Computed properties of AuGaO2 (P4mm)

AuGaO2 was built from AuInO2 (P4mm; itself made from PbO by substitution) by replacing In by Ga.

PBE+D3(BJ): plane-wave DFT (VASP), gave the structure

Computing times, on virtual CPUs of a shared server
Method | k-points | One run
PBE+D3(BJ) (VASP) | 9×9×10 | 1.8 min on 1 CPU
r2SCAN (VASP) | 9×9×10 | 7.4 min on 1 CPU
One run is the wall time to compute the 4-atom cell from scratch, at fixed geometry with those k-points, plus any analysis of its bands, orbitals and charges, which differs between methods.

A machine-learned potential finds that this structure, once disturbed, distorts and gains at least 372 meV per atom. The density of states is a broadened average over interpolated bands, and can be 20% or more from the value at the Fermi level itself. The orbitals' densities at the program's own Fermi level add up to more than the PBE+D3(BJ) density of states. Two such values in three are over 10% too low, and some by half. The Fermi velocity is from interpolated bands, which at times puts it 10 to 20% too low.

data_AuGaO2
_symmetry_space_group_name_H-M 'P4mm'
_symmetry_Int_Tables_number 99
_cell_length_a 3.776
_cell_length_b 3.776
_cell_length_c 3.711
_cell_angle_alpha 90
_cell_angle_beta 90
_cell_angle_gamma 90
loop_
_atom_site_label
_atom_site_fract_x
_atom_site_fract_y
_atom_site_fract_z
O1 0 0.5 0.1012
Ga1 0.5 0.5 0.1646
Au1 0 0 0.6331

Property | PBE+D3(BJ)
Formation energy (eV/atom) | −0.398
Volume per atom (Å³) | 13.23
Density of states at E_F (states/eV per atom) | 0.33
Mean Fermi velocity (10⁵ m/s) | 2.2

It has no band gap in PBE+D3(BJ), and the states at the Fermi level are mainly O p and Au d.